Relaxed structures: BiFeO3

In BiFeO3, every Bi atom was replaced by Sb or La. Each began in the structure of BiFeO3, and the atoms and the lattice relaxed within its symmetry.

BiFeO3 (R3m), spin-polarized, unstable to distortion according to a learned potential, relaxed in r2SCAN (VASP):
{"group": "R3m", "cell": {"a": 5.613, "c": 7.077}, "sites": [["Bi", "3a", 0, 0, 0.4728], ["Fe", "3a", 0, 0, 0.0438], ["O", "9b", 0.1754, 0.3508, 0.9188]]}

BiFeO3 (R3m), spin-polarized, unstable to distortion according to a learned potential, relaxed in revTPSS (VASP):
{"group": "R3m", "cell": {"a": 5.609, "c": 7.031}, "sites": [["Bi", "3a", 0, 0, 0.4798], ["Fe", "3a", 0, 0, 0.0439], ["O", "9b", 0.1757, 0.3513, 0.9164]]}

SbFeO3 (R3m), spin-polarized, relaxed in r2SCAN (VASP):
{"group": "R3m", "cell": {"a": 5.633, "c": 7.121}, "sites": [["Fe", "3a", 0, 0, 0.0413], ["O", "9b", 0.1781, 0.3563, 0.9273], ["Sb", "3a", 0, 0, 0.4497]]}

SbFeO3 (R3m), spin-polarized, relaxed in revTPSS (VASP):
{"group": "R3m", "cell": {"a": 5.636, "c": 7.059}, "sites": [["Fe", "3a", 0, 0, 0.0421], ["O", "9b", 0.1785, 0.357, 0.9253], ["Sb", "3a", 0, 0, 0.4549]]}

LaFeO3 (R3m), spin-polarized, unstable to distortion according to a learned potential, relaxed in r2SCAN (VASP):
{"group": "R3m", "cell": {"a": 5.531, "c": 6.821}, "sites": [["Fe", "3a", 0, 0, 0.0494], ["La", "3a", 0, 0, 0.5308], ["O", "9b", 0.1702, 0.3403, 0.8975]]}

LaFeO3 (R3m), spin-polarized, unstable to distortion according to a learned potential, relaxed in revTPSS (VASP):
{"group": "R3m", "cell": {"a": 5.538, "c": 6.821}, "sites": [["Fe", "3a", 0, 0, 0.0463], ["La", "3a", 0, 0, 0.5304], ["O", "9b", 0.1711, 0.3423, 0.8987]]}
